Crystal record: YPd5Te (P4/mmm)

The starting structure is a calculated one from the Alexandria database (agm005802071).

Method
Structure relaxed by r2SCAN in the program VASP. Also run on that structure: the hybrid HSE06 (VASP). Relaxed separately: PBEsol (VASP) and the machine-learned potential MACE-MPA-0.

Computing times, on virtual CPUs of a shared Intel Xeon server
Method | k-points | One run
r2SCAN (VASP) | 9×9×5 | 3.4 min on 1 CPU
PBEsol (VASP) | 9×9×5 | 2.1 min on 1 CPU
revTPSS (VASP) | 9×9×5 | 2.8 min on 2 CPUs
HSE06 (VASP) | 8×8×4 | 12 min on 16 CPUs
HSEsol (VASP) | 8×8×4 | 11 min on 16 CPUs
MACE-MPA-0 | n/a | under 1 s on 1 CPU
One run is the wall time to compute the 7-atom cell from scratch, at fixed geometry with those k-points, plus any analysis of its bands, orbitals and charges, which differs between methods. HSE06 (VASP) takes its exact exchange from every second k-point along each axis. HSEsol (VASP) takes its exact exchange from every second k-point along each axis.

Optical values are for the mean permittivity over polarisations, from direct transitions, broadened by 0.1 eV or more, and lack excitons, local fields and phonons. They have a k-mesh of their own (16×16×8), which can leave them a few per cent off. Free electrons have Gaussian fillings of 0.2 eV here, and an assumed damping of 0.1 eV. In tests on known metals, the reflectance of orange or red light was typically 5 points off, but up to 30 in coloured ones such as copper and gold. In tests on known crystals, the index and extinction at 193 nm were typically 0.1 off, and at times 0.6. HSE06 tends to make a metal's bands too wide and its moments too large, so a GGA is often nearer to measurement. The density of states is a broadened average over interpolated bands, and can be 20% or more from the value at the Fermi level itself.

Structure
The crystal is tetragonal (P4/mmm). Its primitive cell in extended XYZ format, in Å:
7
Lattice="4.1806 0 0 0 4.1806 0 0 0 7.3534" pbc="T T T"
Y 0 0 0
Pd 2.09 2.09 0
Pd 0 2.09 2.002
Pd 0 2.09 5.352
Pd 2.09 0 2.002
Pd 2.09 0 5.352
Te 2.09 2.09 3.677

Properties
Property | Method and value
Formation energy (eV/atom) | r2SCAN gives −0.651, PBEsol gives −0.620, MACE-MPA-0 gives −0.639
Volume per atom (Å³) | r2SCAN gives 18.36, PBEsol gives 17.79, MACE-MPA-0 gives 18.71
Reflectance at 589 nm (%) | r2SCAN gives 57.6, PBEsol gives 58.8
Refractive index at 589 nm | r2SCAN gives 2.91, PBEsol gives 3.09
Extinction coefficient at 193 nm | r2SCAN gives 1.80, PBEsol gives 1.87
Bulk modulus (GPa) | MACE-MPA-0 gives 115
Density of states at E_F (states/eV per atom) | r2SCAN gives 0.37, HSE06 gives 0.24, PBEsol gives 0.40
Highest phonon at Γ (cm⁻¹) | PBEsol gives 199, MACE-MPA-0 gives 171

It has no band gap in r2SCAN, and the states at the Fermi level are mainly Pd d. It has none in HSE06 or HSEsol either.

Stability
At 0 K, PBEsol finds no imaginary vibration at the zone centre.